Relaxed structures from a DFT study of interstitial Fe in WS2 (P63/mmc)

They can include metastable forms and reference structures, such as a clean host or a free molecule. Learned potentials proposed many of the starting structures, and made any amorphous part.

A periodic cell (FeS36W18, charge +2, atomic moments summing to 3.8 μB), relaxed in r2SCAN+rVV10:
55
Lattice="9.5115 0 0 4.7557 8.2372 0 0 0 12.4942" pbc="T T T"
Fe 3.192 1.831 0.447
S 1.518 0.873 1.629
S 4.815 0.895 1.642
S 7.922 0.923 1.632
S 3.184 3.728 1.635
S 6.348 3.666 1.624
S 9.508 3.666 1.617
S 4.759 6.403 1.633
S 7.927 6.405 1.619
S 11.097 6.41 1.619
W 3.163 1.827 3.201
W 6.349 1.849 3.199
W 9.497 1.841 3.192
W 4.776 4.572 3.198
W 7.924 4.575 3.178
W 11.074 4.577 3.184
W 6.344 7.302 3.194
W 9.501 7.3 3.188
W 12.675 7.318 3.183
S 1.583 0.916 4.746
S 4.754 0.915 4.744
S 7.929 0.914 4.75
S 3.167 3.663 4.741
S 11.098 6.407 4.747
S 6.354 3.67 4.76
S 9.509 3.667 4.751
S 4.754 6.409 4.751
S 7.928 6.402 4.755
S 6.353 1.833 7.747
S 9.495 1.832 7.748
S 4.765 4.584 7.747
S 11.085 4.585 7.747
S 6.335 7.305 7.747
S 9.515 7.306 7.747
S 3.169 1.829 7.752
S 7.927 4.575 7.765
S 12.68 7.319 7.762
W 1.554 0.898 9.287
W 4.791 0.899 9.289
W 7.928 0.917 9.321
W 3.174 3.701 9.289
W 6.342 3.662 9.319
W 9.518 3.663 9.319
W 4.759 6.407 9.321
W 7.931 6.413 9.319
W 11.1 6.409 9.321
S 3.164 1.828 10.747
S 6.339 1.826 10.874
S 9.508 1.825 10.873
S 4.753 4.576 10.875
S 7.926 4.575 10.879
S 11.096 4.578 10.878
S 6.336 7.319 10.873
S 9.513 7.32 10.877
S 12.68 7.319 10.884

A periodic cell (FeS36W18, atomic moments summing to 1.9 μB), relaxed in r2SCAN+rVV10:
55
Lattice="9.5115 0 0 4.7557 8.2372 0 0 0 12.4942" pbc="T T T"
Fe 3.104 1.794 0.484
S 1.509 0.875 1.57
S 4.779 0.931 1.581
S 7.922 0.925 1.597
S 3.191 3.671 1.583
S 6.349 3.668 1.592
S 9.516 3.662 1.59
S 4.758 6.401 1.596
S 7.928 6.412 1.589
S 11.101 6.41 1.589
W 7.929 4.577 3.147
W 11.093 4.571 3.15
W 9.507 7.32 3.149
W 12.68 7.321 3.149
W 3.174 1.829 3.189
W 6.345 1.842 3.16
W 9.497 1.831 3.163
W 4.766 4.573 3.16
W 6.336 7.309 3.161
S 1.587 0.916 4.717
S 4.766 0.914 4.716
S 7.926 0.913 4.719
S 3.173 3.669 4.716
S 6.356 3.671 4.719
S 9.516 3.671 4.714
S 4.755 6.41 4.717
S 7.938 6.409 4.712
S 11.099 6.409 4.705
S 3.171 1.831 7.785
S 6.352 1.834 7.779
S 9.504 1.832 7.784
S 4.766 4.581 7.78
S 7.926 4.575 7.795
S 11.084 4.58 7.781
S 6.339 7.312 7.782
S 9.511 7.308 7.779
S 12.68 7.319 7.792
W 1.578 0.911 9.331
W 4.778 0.907 9.323
W 7.93 0.92 9.349
W 3.175 3.686 9.325
W 6.343 3.662 9.348
W 9.517 3.661 9.35
W 4.762 6.408 9.349
W 7.929 6.413 9.349
W 11.096 6.407 9.346
S 3.186 1.839 10.863
S 6.335 1.823 10.903
S 9.517 1.823 10.907
S 4.749 4.573 10.903
S 7.924 4.574 10.909
S 11.101 4.573 10.905
S 6.339 7.328 10.906
S 9.512 7.325 10.905
S 12.679 7.319 10.907

A periodic cell (FeS36W18, charge -2), relaxed in r2SCAN+rVV10:
55
Lattice="9.5115 0 0 4.7557 8.2372 0 0 0 12.4942" pbc="T T T"
Fe 3.158 1.822 0.558
S 1.54 0.895 1.486
S 4.796 0.91 1.49
S 3.183 3.695 1.487
S 7.925 0.931 1.582
S 6.341 3.663 1.567
S 9.52 3.662 1.569
S 4.764 6.402 1.58
S 7.93 6.416 1.57
S 11.099 6.408 1.583
W 3.162 1.824 3.125
W 6.333 1.842 3.141
W 9.506 1.838 3.142
W 4.76 4.563 3.14
W 7.924 4.575 3.127
W 11.091 4.564 3.138
W 6.343 7.312 3.141
W 9.499 7.317 3.14
W 12.68 7.32 3.129
S 1.597 0.922 4.685
S 4.742 0.923 4.683
S 7.924 0.912 4.694
S 3.172 3.645 4.683
S 6.349 3.668 4.696
S 9.509 3.665 4.692
S 4.752 6.408 4.693
S 7.927 6.405 4.691
S 11.104 6.411 4.691
S 3.17 1.831 7.815
S 6.344 1.835 7.804
S 9.505 1.831 7.803
S 4.762 4.574 7.806
S 7.928 4.575 7.817
S 11.09 4.575 7.807
S 6.338 7.314 7.8
S 9.51 7.316 7.804
S 12.681 7.32 7.813
W 1.585 0.913 9.357
W 4.762 0.914 9.359
W 7.929 0.923 9.369
W 3.173 3.67 9.362
W 6.345 3.662 9.369
W 9.522 3.657 9.371
W 4.766 6.407 9.368
W 7.929 6.418 9.369
W 11.096 6.407 9.365
S 6.328 1.825 10.928
S 9.522 1.818 10.93
S 4.749 4.569 10.928
S 7.928 4.576 10.928
S 11.103 4.572 10.928
S 6.34 7.332 10.93
S 9.51 7.329 10.927
S 12.681 7.319 10.924
S 3.161 1.828 10.986

A periodic cell (FeS36W18, charge -1, atomic moments summing to 1 μB), relaxed in r2SCAN+rVV10:
55
Lattice="9.5115 0 0 4.7557 8.2372 0 0 0 12.4942" pbc="T T T"
Fe 3.154 1.824 0.534
S 1.559 0.906 1.52
S 4.772 0.924 1.532
S 3.183 3.67 1.532
S 7.931 0.928 1.584
S 6.338 3.662 1.575
S 9.523 3.663 1.579
S 4.765 6.408 1.582
S 7.932 6.417 1.579
S 11.101 6.409 1.583
W 6.334 1.831 3.135
W 9.506 1.832 3.145
W 4.751 4.57 3.135
W 7.921 4.572 3.128
W 11.093 4.57 3.144
W 6.339 7.316 3.143
W 9.505 7.318 3.143
W 12.68 7.32 3.133
W 3.163 1.821 3.166
S 1.583 0.915 4.699
S 4.759 0.915 4.696
S 7.923 0.913 4.696
S 3.172 3.661 4.697
S 6.345 3.664 4.692
S 9.508 3.667 4.695
S 4.752 6.408 4.696
S 7.929 6.404 4.692
S 11.106 6.412 4.697
S 3.169 1.83 7.809
S 6.346 1.835 7.796
S 9.506 1.833 7.798
S 4.763 4.575 7.798
S 7.927 4.575 7.81
S 11.087 4.576 7.798
S 6.339 7.313 7.796
S 9.509 7.312 7.796
S 12.681 7.32 7.805
W 4.769 0.911 9.349
W 1.582 0.912 9.352
W 7.93 0.923 9.362
W 3.174 3.675 9.352
W 6.344 3.662 9.364
W 9.52 3.66 9.366
W 4.765 6.406 9.361
W 7.929 6.417 9.364
W 11.096 6.407 9.357
S 3.17 1.829 10.942
S 6.33 1.823 10.92
S 9.517 1.82 10.922
S 4.748 4.57 10.92
S 7.926 4.576 10.922
S 11.102 4.573 10.92
S 6.336 7.329 10.922
S 9.513 7.327 10.919
S 12.679 7.319 10.916

A periodic cell (FeS36W18, charge +1, atomic moments summing to 2.8 μB), relaxed in r2SCAN+rVV10:
55
Lattice="9.5115 0 0 4.7557 8.2372 0 0 0 12.4942" pbc="T T T"
Fe 3.17 1.831 0.448
S 1.545 0.896 1.632
S 4.794 0.901 1.632
S 7.926 0.923 1.615
S 3.174 3.698 1.632
S 6.345 3.666 1.611
S 9.512 3.666 1.61
S 4.76 6.405 1.613
S 7.929 6.408 1.609
S 11.096 6.407 1.611
W 3.166 1.825 3.215
W 6.348 1.84 3.18
W 9.497 1.839 3.181
W 4.767 4.576 3.179
W 7.924 4.575 3.168
W 11.081 4.578 3.179
W 6.341 7.305 3.18
W 9.506 7.306 3.179
W 12.678 7.319 3.168
S 1.577 0.911 4.742
S 4.764 0.912 4.741
S 7.926 0.911 4.736
S 3.171 3.669 4.74
S 6.35 3.668 4.74
S 9.507 3.666 4.74
S 4.752 6.409 4.735
S 7.927 6.403 4.739
S 11.101 6.409 4.736
S 3.17 1.829 7.757
S 6.354 1.834 7.758
S 9.496 1.833 7.759
S 4.767 4.584 7.758
S 7.926 4.575 7.775
S 11.083 4.584 7.758
S 6.336 7.306 7.758
S 9.513 7.305 7.757
S 12.68 7.319 7.774
W 1.565 0.903 9.296
W 4.784 0.902 9.296
W 7.929 0.919 9.33
W 3.173 3.693 9.297
W 6.344 3.663 9.328
W 9.517 3.662 9.328
W 4.76 6.407 9.33
W 7.93 6.412 9.327
W 11.098 6.408 9.329
S 3.169 1.83 10.78
S 6.335 1.824 10.882
S 9.515 1.824 10.882
S 4.749 4.572 10.883
S 7.926 4.575 10.889
S 11.1 4.573 10.884
S 6.338 7.325 10.883
S 9.511 7.324 10.884
S 12.68 7.319 10.891

A periodic cell (FeS76W38, charge +2, atomic moments summing to 3.8 μB), relaxed in r2SCAN+rVV10:
115
Lattice="-11.0967 -8.2372 0 -12.6819 5.4914 0 -6.341 0 -12.4942" pbc="T T T"
Fe -26.927 -0.918 -12.066
S -15.918 -7.371 -10.875
S -23.779 -4.589 -10.892
S -20.615 -4.573 -10.899
S -17.447 -4.57 -10.898
S -14.254 -4.496 -10.871
S -25.306 -1.862 -10.86
S -22.186 -1.826 -10.891
S -19.025 -1.827 -10.9
S -15.859 -1.82 -10.895
S -12.669 -1.822 -10.887
S -9.506 -1.826 -10.895
S -23.767 0.923 -10.888
S -20.606 0.915 -10.896
S -17.44 0.914 -10.898
S -14.266 0.909 -10.897
S -11.098 0.915 -10.898
S -7.941 0.919 -10.894
S -15.853 3.649 -10.892
S -19.025 3.65 -10.89
W -17.456 -6.39 -9.328
W -14.271 -6.404 -9.306
W -25.371 -3.689 -9.32
W -22.196 -3.66 -9.335
W -19.026 -3.658 -9.339
W -15.873 -3.651 -9.328
W -12.654 -3.652 -9.314
W -23.759 -0.895 -9.318
W -20.604 -0.914 -9.334
W -17.441 -0.912 -9.336
W -14.266 -0.917 -9.333
W -11.089 -0.908 -9.331
W -7.923 -0.912 -9.333
W -22.187 1.834 -9.332
W -19.023 1.826 -9.333
W -15.852 1.825 -9.335
W -12.681 1.824 -9.333
W -9.518 1.834 -9.336
W -17.431 4.55 -9.317
S -15.862 -7.324 -7.768
S -20.611 -4.573 -7.776
S -17.448 -4.569 -7.763
S -14.268 -4.568 -7.767
S -11.081 -4.567 -7.752
S -25.362 -1.833 -7.769
S -22.184 -1.833 -7.768
S -19.022 -1.831 -7.775
S -15.856 -1.825 -7.771
S -12.675 -1.819 -7.765
S -9.505 -1.825 -7.771
S -20.605 0.915 -7.771
S -17.437 0.912 -7.773
S -14.267 0.91 -7.772
S -11.096 0.918 -7.769
S -7.934 0.92 -7.77
S -15.852 3.643 -7.754
S -19.027 3.654 -7.766
S -12.678 3.652 -7.768
S -20.608 -0.915 -4.753
S -17.434 -6.412 -4.713
S -14.273 -6.406 -4.712
S -11.124 -6.403 -4.745
S -22.204 -3.688 -4.746
S -19.012 -3.686 -4.744
S -15.845 -3.665 -4.715
S -12.686 -3.656 -4.715
S -9.527 -3.638 -4.744
S -17.41 -0.912 -4.744
S -14.259 -0.916 -4.712
S -11.099 -0.908 -4.713
S -7.925 -0.906 -4.716
S -4.752 -0.909 -4.712
S -15.845 1.832 -4.715
S -12.686 1.823 -4.713
S -9.512 1.824 -4.715
S -19.005 1.853 -4.745
S -14.274 4.572 -4.716
W -12.688 -7.323 -3.159
W -20.608 -4.574 -3.171
W -17.433 -4.58 -3.158
W -14.265 -4.578 -3.15
W -11.094 -4.577 -3.17
W -7.925 -4.532 -3.213
W -22.231 -1.853 -3.214
W -18.987 -1.851 -3.213
W -15.846 -1.832 -3.158
W -9.513 -1.823 -3.159
W -6.338 -1.825 -3.158
W -17.439 0.914 -3.17
W -7.925 0.918 -3.15
W -15.854 3.66 -3.151
W -12.686 3.655 -3.16
W -12.678 -1.829 -3.149
W -14.268 0.912 -3.15
W -11.098 0.918 -3.15
W -4.755 0.916 -3.147
S -20.612 -0.914 -1.764
S -14.264 -6.408 -1.588
S -11.093 -6.411 -1.616
S -22.196 -3.657 -1.616
S -19.021 -3.655 -1.615
S -15.85 -3.661 -1.593
S -12.671 -3.665 -1.595
S -9.505 -3.661 -1.615
S -6.345 -3.662 -1.615
S -17.441 -0.919 -1.615
S -14.265 -0.919 -1.589
S -11.093 -0.912 -1.589
S -7.925 -0.913 -1.593
S -4.757 -0.916 -1.589
S -15.86 1.825 -1.595
S -12.685 1.832 -1.59
S -9.511 1.841 -1.595
S -6.34 1.834 -1.588
S -14.267 4.575 -1.594

A periodic cell (FeS76W38, atomic moments summing to 1.9 μB), relaxed in r2SCAN+rVV10:
115
Lattice="-11.0967 -8.2372 0 -12.6819 5.4914 0 -6.341 0 -12.4942" pbc="T T T"
Fe -27.013 -0.951 -12.016
S -15.933 -7.368 -10.917
S -23.78 -4.577 -10.908
S -20.609 -4.575 -10.908
S -17.439 -4.582 -10.903
S -14.254 -4.563 -10.902
S -25.343 -1.825 -10.903
S -22.192 -1.826 -10.904
S -19.021 -1.83 -10.91
S -15.853 -1.832 -10.908
S -12.677 -1.832 -10.903
S -9.51 -1.83 -10.903
S -23.777 0.916 -10.9
S -20.609 0.915 -10.905
S -17.438 0.916 -10.909
S -14.267 0.914 -10.91
S -11.098 0.916 -10.909
S -7.937 0.915 -10.901
S -19.03 3.653 -10.901
S -15.858 3.662 -10.904
W -17.457 -6.407 -9.33
W -14.269 -6.408 -9.297
W -25.367 -3.666 -9.343
W -22.194 -3.66 -9.348
W -19.023 -3.66 -9.347
W -15.858 -3.662 -9.343
W -12.669 -3.657 -9.33
W -23.768 -0.906 -9.33
W -20.605 -0.917 -9.346
W -17.436 -0.915 -9.349
W -14.266 -0.916 -9.349
W -11.097 -0.912 -9.344
W -7.928 -0.916 -9.34
W -22.193 1.83 -9.342
W -19.025 1.827 -9.343
W -15.852 1.83 -9.349
W -12.683 1.83 -9.348
W -9.517 1.831 -9.344
W -17.448 4.56 -9.331
S -15.863 -7.328 -7.77
S -20.609 -4.573 -7.787
S -17.441 -4.57 -7.778
S -14.267 -4.566 -7.772
S -11.089 -4.572 -7.77
S -25.355 -1.837 -7.772
S -22.183 -1.835 -7.781
S -19.019 -1.83 -7.787
S -15.851 -1.827 -7.786
S -12.682 -1.82 -7.78
S -9.514 -1.83 -7.782
S -20.607 0.912 -7.783
S -17.434 0.913 -7.787
S -14.267 0.915 -7.788
S -11.101 0.918 -7.784
S -7.94 0.914 -7.773
S -19.031 3.652 -7.773
S -15.849 3.654 -7.778
S -12.68 3.659 -7.786
S -17.436 -6.412 -4.69
S -14.27 -6.408 -4.689
S -11.111 -6.403 -4.709
S -22.197 -3.676 -4.71
S -19.018 -3.68 -4.712
S -15.85 -3.664 -4.692
S -12.685 -3.659 -4.691
S -9.524 -3.649 -4.712
S -20.606 -0.915 -4.715
S -17.419 -0.911 -4.714
S -14.262 -0.915 -4.691
S -11.1 -0.912 -4.69
S -7.927 -0.913 -4.692
S -4.752 -0.913 -4.691
S -19.009 1.843 -4.714
S -15.848 1.832 -4.692
S -12.684 1.827 -4.69
S -9.513 1.826 -4.691
S -14.269 4.574 -4.691
W -7.924 -4.554 -3.172
W -22.206 -1.839 -3.167
W -19.002 -1.841 -3.172
W -12.681 -7.321 -3.133
W -20.608 -4.574 -3.141
W -17.438 -4.58 -3.135
W -14.267 -4.578 -3.129
W -11.093 -4.578 -3.141
W -15.85 -1.83 -3.136
W -12.681 -1.83 -3.128
W -9.514 -1.83 -3.135
W -6.338 -1.83 -3.136
W -17.44 0.913 -3.143
W -14.267 0.913 -3.128
W -11.098 0.916 -3.127
W -7.926 0.915 -3.129
W -4.755 0.914 -3.127
W -15.852 3.66 -3.129
W -12.681 3.659 -3.133
S -14.265 -6.408 -1.568
S -11.085 -6.412 -1.584
S -19.022 -3.651 -1.585
S -15.854 -3.661 -1.572
S -12.676 -3.666 -1.572
S -9.502 -3.666 -1.585
S -6.349 -3.666 -1.586
S -22.191 -3.65 -1.584
S -20.593 -0.907 -1.635
S -17.445 -0.921 -1.586
S -14.269 -0.918 -1.568
S -11.095 -0.916 -1.567
S -7.926 -0.918 -1.572
S -4.757 -0.918 -1.568
S -15.859 1.826 -1.572
S -12.683 1.832 -1.567
S -9.511 1.837 -1.572
S -6.342 1.831 -1.568
S -14.266 4.576 -1.57

A periodic cell (FeS76W38, charge -2), relaxed in r2SCAN+rVV10:
115
Lattice="-11.0967 -8.2372 0 -12.6819 5.4914 0 -6.341 0 -12.4942" pbc="T T T"
Fe -26.95 -0.915 -11.948
S -15.889 -7.342 -11.028
S -14.265 -4.534 -11.026
S -25.326 -1.849 -11.024
S -23.782 -4.576 -10.932
S -20.609 -4.574 -10.935
S -17.436 -4.573 -10.947
S -22.195 -1.824 -10.931
S -19.022 -1.829 -10.935
S -15.854 -1.833 -10.931
S -12.677 -1.832 -10.932
S -9.51 -1.827 -10.934
S -23.78 0.917 -10.944
S -20.609 0.918 -10.935
S -17.436 0.917 -10.935
S -14.265 0.915 -10.934
S -11.095 0.918 -10.937
S -7.923 0.921 -10.932
S -19.018 3.662 -10.932
S -15.852 3.663 -10.944
W -17.432 -6.392 -9.372
W -14.266 -6.406 -9.38
W -25.374 -3.661 -9.371
W -22.195 -3.659 -9.376
W -19.023 -3.659 -9.377
W -15.86 -3.669 -9.37
W -12.674 -3.667 -9.371
W -23.782 -0.902 -9.37
W -20.605 -0.913 -9.373
W -17.437 -0.912 -9.373
W -14.265 -0.916 -9.377
W -11.095 -0.91 -9.372
W -7.923 -0.913 -9.376
W -22.192 1.833 -9.376
W -19.023 1.831 -9.372
W -15.851 1.83 -9.377
W -12.678 1.83 -9.373
W -9.512 1.832 -9.373
W -17.427 4.576 -9.37
S -15.842 -7.314 -7.82
S -20.607 -4.573 -7.815
S -17.44 -4.571 -7.814
S -14.267 -4.587 -7.82
S -11.094 -4.572 -7.813
S -25.373 -1.824 -7.82
S -22.194 -1.83 -7.814
S -19.021 -1.831 -7.813
S -15.848 -1.83 -7.815
S -12.682 -1.829 -7.813
S -9.509 -1.829 -7.815
S -20.609 0.917 -7.813
S -17.435 0.918 -7.813
S -14.266 0.916 -7.815
S -11.095 0.919 -7.81
S -7.922 0.916 -7.815
S -19.021 3.664 -7.813
S -15.852 3.659 -7.813
S -12.681 3.664 -7.814
S -17.437 -6.408 -4.69
S -14.269 -6.405 -4.689
S -11.104 -6.403 -4.701
S -22.194 -3.668 -4.7
S -19.021 -3.667 -4.699
S -15.854 -3.66 -4.688
S -12.681 -3.661 -4.688
S -9.518 -3.657 -4.7
S -20.609 -0.915 -4.688
S -17.432 -0.913 -4.698
S -14.266 -0.914 -4.69
S -11.099 -0.914 -4.69
S -7.927 -0.915 -4.689
S -4.754 -0.913 -4.689
S -19.017 1.837 -4.701
S -15.853 1.831 -4.688
S -12.683 1.829 -4.689
S -9.512 1.832 -4.689
S -14.266 4.578 -4.69
W -12.682 -7.318 -3.131
W -20.608 -4.568 -3.133
W -17.441 -4.578 -3.13
W -14.268 -4.576 -3.128
W -11.091 -4.58 -3.132
W -7.926 -4.565 -3.144
W -22.203 -1.835 -3.144
W -19.016 -1.835 -3.141
W -15.852 -1.826 -3.13
W -12.682 -1.829 -3.127
W -9.514 -1.832 -3.131
W -6.339 -1.832 -3.131
W -17.445 0.913 -3.132
W -14.267 0.914 -3.128
W -11.097 0.916 -3.128
W -7.926 0.915 -3.129
W -4.756 0.917 -3.128
W -15.851 3.663 -3.129
W -12.678 3.662 -3.131
S -14.266 -6.406 -1.566
S -11.089 -6.411 -1.571
S -22.192 -3.652 -1.571
S -19.022 -3.652 -1.57
S -15.855 -3.659 -1.57
S -12.677 -3.663 -1.569
S -9.504 -3.665 -1.572
S -6.349 -3.665 -1.57
S -17.444 -0.919 -1.57
S -14.268 -0.914 -1.565
S -11.095 -0.916 -1.567
S -7.926 -0.918 -1.569
S -4.755 -0.916 -1.568
S -15.857 1.829 -1.569
S -12.681 1.832 -1.567
S -9.511 1.837 -1.569
S -6.342 1.831 -1.566
S -14.264 4.578 -1.568
S -20.611 -0.915 -1.531

A periodic cell (FeS76W38, charge -1, atomic moments summing to 1 μB), relaxed in r2SCAN+rVV10:
115
Lattice="-11.0967 -8.2372 0 -12.6819 5.4914 0 -6.341 0 -12.4942" pbc="T T T"
Fe -26.955 -0.917 -11.97
S -15.87 -7.33 -10.967
S -14.264 -4.562 -10.957
S -25.349 -1.834 -10.958
S -23.781 -4.573 -10.92
S -20.606 -4.575 -10.924
S -17.429 -4.579 -10.922
S -22.192 -1.827 -10.921
S -19.018 -1.83 -10.925
S -15.852 -1.832 -10.92
S -12.679 -1.831 -10.921
S -9.511 -1.829 -10.923
S -23.785 0.913 -10.924
S -20.609 0.916 -10.925
S -17.436 0.919 -10.925
S -14.266 0.918 -10.924
S -11.096 0.917 -10.927
S -7.923 0.919 -10.92
S -19.019 3.663 -10.92
S -15.851 3.671 -10.923
W -17.439 -6.401 -9.352
W -25.367 -3.664 -9.351
W -22.191 -3.66 -9.363
W -19.019 -3.661 -9.365
W -15.857 -3.661 -9.351
W -12.676 -3.659 -9.354
W -23.775 -0.91 -9.355
W -20.604 -0.916 -9.363
W -17.435 -0.911 -9.363
W -14.266 -0.913 -9.363
W -11.097 -0.911 -9.363
W -7.926 -0.915 -9.363
W -22.195 1.83 -9.365
W -19.024 1.831 -9.363
W -15.852 1.835 -9.365
W -12.679 1.832 -9.363
W -9.512 1.83 -9.363
W -17.434 4.573 -9.352
W -14.265 -6.406 -9.309
S -15.86 -7.326 -7.788
S -20.605 -4.575 -7.804
S -17.44 -4.573 -7.795
S -14.266 -4.564 -7.788
S -11.092 -4.573 -7.797
S -25.352 -1.835 -7.788
S -22.185 -1.833 -7.8
S -19.019 -1.83 -7.803
S -15.851 -1.821 -7.799
S -12.681 -1.822 -7.799
S -9.512 -1.831 -7.804
S -20.609 0.915 -7.804
S -17.436 0.919 -7.804
S -14.267 0.919 -7.804
S -11.096 0.917 -7.802
S -7.932 0.912 -7.799
S -19.029 3.659 -7.799
S -15.852 3.658 -7.795
S -12.674 3.659 -7.799
S -17.437 -6.41 -4.686
S -14.27 -6.406 -4.687
S -11.107 -6.403 -4.7
S -22.195 -3.672 -4.7
S -19.021 -3.673 -4.701
S -15.852 -3.661 -4.687
S -12.682 -3.66 -4.685
S -9.521 -3.654 -4.701
S -20.608 -0.916 -4.694
S -17.427 -0.911 -4.701
S -14.265 -0.915 -4.685
S -11.099 -0.913 -4.686
S -7.927 -0.915 -4.686
S -4.753 -0.914 -4.686
S -19.014 1.838 -4.701
S -15.852 1.83 -4.685
S -12.683 1.828 -4.686
S -9.512 1.829 -4.685
S -14.268 4.575 -4.686
W -12.682 -7.319 -3.129
W -20.608 -4.571 -3.131
W -17.44 -4.578 -3.129
W -14.267 -4.577 -3.125
W -11.092 -4.579 -3.131
W -7.926 -4.56 -3.15
W -22.206 -1.838 -3.148
W -19.009 -1.839 -3.15
W -15.853 -1.828 -3.128
W -12.681 -1.829 -3.123
W -9.514 -1.832 -3.128
W -6.339 -1.832 -3.129
W -17.443 0.912 -3.131
W -14.267 0.914 -3.123
W -11.098 0.916 -3.123
W -7.925 0.915 -3.125
W -4.755 0.915 -3.124
W -15.852 3.661 -3.124
W -12.679 3.66 -3.128
S -14.266 -6.407 -1.564
S -11.089 -6.412 -1.572
S -22.194 -3.652 -1.572
S -19.022 -3.652 -1.572
S -15.855 -3.66 -1.566
S -12.678 -3.664 -1.566
S -9.503 -3.665 -1.572
S -6.35 -3.665 -1.572
S -20.606 -0.914 -1.578
S -17.446 -0.92 -1.572
S -14.269 -0.917 -1.563
S -11.095 -0.916 -1.563
S -7.927 -0.918 -1.566
S -4.757 -0.916 -1.564
S -15.858 1.827 -1.566
S -12.683 1.832 -1.563
S -9.511 1.836 -1.566
S -6.341 1.831 -1.564
S -14.265 4.577 -1.566

A periodic cell (FeS76W38, charge +1, atomic moments summing to 2.8 μB), relaxed in r2SCAN+rVV10:
115
Lattice="-11.0967 -8.2372 0 -12.6819 5.4914 0 -6.341 0 -12.4942" pbc="T T T"
Fe -26.95 -0.912 -12.07
S -15.891 -7.343 -10.863
S -23.78 -4.583 -10.898
S -20.612 -4.574 -10.903
S -17.44 -4.574 -10.895
S -14.266 -4.532 -10.862
S -25.327 -1.853 -10.864
S -22.189 -1.827 -10.898
S -19.023 -1.829 -10.904
S -15.857 -1.828 -10.898
S -12.676 -1.827 -10.898
S -9.508 -1.828 -10.903
S -23.776 0.918 -10.895
S -20.608 0.916 -10.904
S -17.438 0.915 -10.904
S -14.268 0.911 -10.903
S -11.097 0.916 -10.905
S -7.932 0.92 -10.898
S -19.023 3.656 -10.899
S -15.853 3.658 -10.895
W -17.454 -6.395 -9.324
W -14.266 -6.407 -9.284
W -25.366 -3.681 -9.324
W -22.195 -3.66 -9.34
W -19.024 -3.659 -9.341
W -15.869 -3.651 -9.324
W -12.664 -3.651 -9.323
W -23.763 -0.904 -9.324
W -20.605 -0.914 -9.341
W -17.439 -0.912 -9.341
W -14.266 -0.916 -9.339
W -11.093 -0.911 -9.34
W -7.925 -0.913 -9.34
W -22.19 1.833 -9.34
W -19.024 1.829 -9.341
W -15.852 1.828 -9.34
W -12.681 1.826 -9.34
W -9.516 1.832 -9.341
W -17.436 4.557 -9.324
S -15.865 -7.329 -7.759
S -20.61 -4.575 -7.781
S -17.448 -4.569 -7.763
S -14.267 -4.562 -7.759
S -11.085 -4.569 -7.763
S -25.351 -1.838 -7.759
S -22.182 -1.833 -7.773
S -19.022 -1.829 -7.78
S -15.855 -1.819 -7.773
S -12.677 -1.819 -7.772
S -9.509 -1.827 -7.78
S -20.606 0.916 -7.78
S -17.438 0.915 -7.78
S -14.267 0.913 -7.779
S -11.097 0.916 -7.778
S -7.938 0.915 -7.772
S -15.853 3.648 -7.762
S -19.03 3.654 -7.773
S -12.675 3.651 -7.773
S -20.607 -0.915 -4.751
S -17.435 -6.412 -4.707
S -14.273 -6.406 -4.707
S -11.121 -6.401 -4.738
S -22.202 -3.686 -4.739
S -19.014 -3.686 -4.739
S -15.847 -3.664 -4.71
S -12.687 -3.656 -4.71
S -9.528 -3.641 -4.739
S -17.412 -0.91 -4.739
S -14.26 -0.915 -4.707
S -11.1 -0.91 -4.708
S -7.926 -0.909 -4.711
S -4.752 -0.91 -4.707
S -15.845 1.833 -4.71
S -12.685 1.824 -4.708
S -9.512 1.823 -4.711
S -19.005 1.85 -4.74
S -14.272 4.573 -4.71
W -12.685 -7.322 -3.153
W -20.608 -4.575 -3.166
W -17.436 -4.58 -3.153
W -11.094 -4.577 -3.165
W -7.926 -4.544 -3.209
W -22.22 -1.847 -3.208
W -18.995 -1.847 -3.208
W -15.848 -1.831 -3.153
W -9.513 -1.827 -3.154
W -6.339 -1.828 -3.153
W -17.439 0.914 -3.166
W -12.683 3.657 -3.154
W -14.266 -4.577 -3.145
W -12.679 -1.83 -3.144
W -14.267 0.913 -3.144
W -11.098 0.916 -3.144
W -7.926 0.916 -3.145
W -4.756 0.915 -3.142
W -15.853 3.66 -3.145
S -20.608 -0.915 -1.729
S -14.263 -6.408 -1.583
S -11.085 -6.411 -1.611
S -15.853 -3.66 -1.588
S -12.672 -3.666 -1.589
S -9.501 -3.667 -1.611
S -6.35 -3.668 -1.611
S -22.192 -3.65 -1.611
S -19.023 -3.65 -1.611
S -17.447 -0.92 -1.611
S -14.268 -0.918 -1.584
S -11.093 -0.914 -1.584
S -7.926 -0.916 -1.588
S -4.757 -0.917 -1.584
S -15.861 1.825 -1.59
S -12.683 1.833 -1.584
S -9.511 1.841 -1.59
S -6.341 1.834 -1.583
S -14.265 4.576 -1.588

A periodic cell (FeS36W18, charge +2, atomic moments summing to 3.9 μB), relaxed in r2SCAN+rVV10:
55
Lattice="9.5115 0 0 4.7557 8.2372 0 0 0 12.4942" pbc="T T T"
S 1.585 0.904 1.602
S 4.755 0.92 1.575
S 7.928 0.921 1.591
S 3.17 3.669 1.571
S 6.344 3.671 1.57
S 9.513 3.67 1.582
S 4.77 6.421 1.604
S 7.93 6.413 1.588
S 11.097 6.413 1.584
W 3.18 1.841 3.133
W 6.324 1.841 3.133
W 4.751 4.562 3.134
W 7.922 4.576 3.14
W 11.097 4.577 3.139
W 9.509 7.327 3.142
W 9.508 1.842 3.155
W 6.352 7.315 3.172
W 12.671 7.319 3.156
S 1.596 0.93 4.703
S 4.757 0.93 4.699
S 7.918 0.928 4.7
S 3.176 3.664 4.699
S 6.336 3.663 4.699
S 9.513 3.671 4.703
S 4.754 6.399 4.706
S 7.941 6.405 4.712
S 11.094 6.409 4.705
S 3.173 1.828 7.782
S 6.326 1.833 7.775
S 9.513 1.839 7.781
S 4.753 4.567 7.785
S 7.93 4.574 7.788
S 11.091 4.573 7.788
S 6.349 7.31 7.788
S 9.51 7.307 7.788
S 12.671 7.307 7.785
W 1.596 0.918 9.332
W 4.757 0.91 9.346
W 7.915 0.923 9.316
W 3.17 3.661 9.349
W 6.345 3.661 9.347
W 4.759 6.396 9.333
W 9.515 3.675 9.354
W 7.943 6.397 9.355
W 11.086 6.396 9.355
S 3.17 1.824 10.904
S 6.337 1.825 10.9
S 9.498 1.816 10.884
S 4.754 4.567 10.906
S 7.922 4.566 10.917
S 11.096 4.568 10.916
S 6.339 7.317 10.897
S 9.511 7.317 10.913
S 12.681 7.334 10.885
Fe 14.262 8.231 12.491
